Relaxed structures: PtNiGeSi

Films of PtNiGeSi with (010) faces were cut to different thicknesses. Each has the bulk's composition, and bare surfaces. Indices refer to the conventional cell of the ordered crystal (P21/m). The in-plane lattice was held at the bulk's, and all atoms relaxed.

PtNiGeSi (P21/m), relaxed in PBE (Quantum ESPRESSO):
{"group": "P2_1/m", "cell": {"a": 5.478, "b": 3.551, "c": 5.987, "beta": 90.2}, "sites": [["Ge", "2e", 0.3331, 0.25, 0.0924], ["Ni", "2e", 0.4916, 0.25, 0.6754], ["Pt", "2e", 0.0047, 0.25, 0.7912], ["Si", "2e", 0.201, 0.75, 0.5797]]}

The (010) surface of PtNiGeSi (P21/m), 3.6 Å film, relaxed in PBE (Quantum ESPRESSO):
8
Lattice="5.9865 0.0002 0 -0.0193 5.4776 0 0 0 14.7758" pbc="T T F"
Ge 0.007 1.399 5.813
Si 2.975 3.85 6.709
Pt 4.574 0.004 7.383
Ni 1.202 2.734 7.405
Ni 4.765 2.744 7.371
Pt 1.393 5.473 7.393
Si 2.993 1.628 8.067
Ge 5.96 4.079 8.963

The (010) surface of PtNiGeSi (P21/m), 5.3 Å film, relaxed in PBE (Quantum ESPRESSO):
12
Lattice="5.9865 0.0002 0 -0.0193 5.4776 0 0 0 16.5516" pbc="T T F"
Ge 0.383 1.856 6.462
Pt 4.688 5.438 6.608
Si 2.594 4.356 6.66
Ni 4.099 2.683 6.8
Pt 1.248 0.067 8.276
Si 3.459 1.08 8.276
Ni 1.881 2.767 8.276
Ge 5.55 3.726 8.276
Ni 4.099 2.683 9.752
Si 2.594 4.356 9.892
Pt 4.688 5.438 9.944
Ge 0.383 1.856 10.089

The (010) surface of PtNiGeSi (P21/m), 7.1 Å film, relaxed in PBE (Quantum ESPRESSO):
16
Lattice="5.9865 0.0002 0 -0.0193 5.4776 0 0 0 18.3274" pbc="T T F"
Ge 0.412 1.901 6.375
Si 2.639 4.336 6.634
Pt 4.714 5.442 6.641
Ni 4.121 2.651 6.805
Pt 1.275 0.04 8.16
Si 3.489 1.078 8.33
Ni 1.905 2.774 8.294
Ge 5.516 3.709 8.308
Ge 0.452 1.769 10.019
Ni 4.062 2.704 10.033
Si 2.478 4.4 9.997
Pt 4.692 5.437 10.167
Ni 1.846 2.827 11.522
Pt 1.253 0.035 11.686
Si 3.328 1.141 11.693
Ge 5.555 3.577 11.953
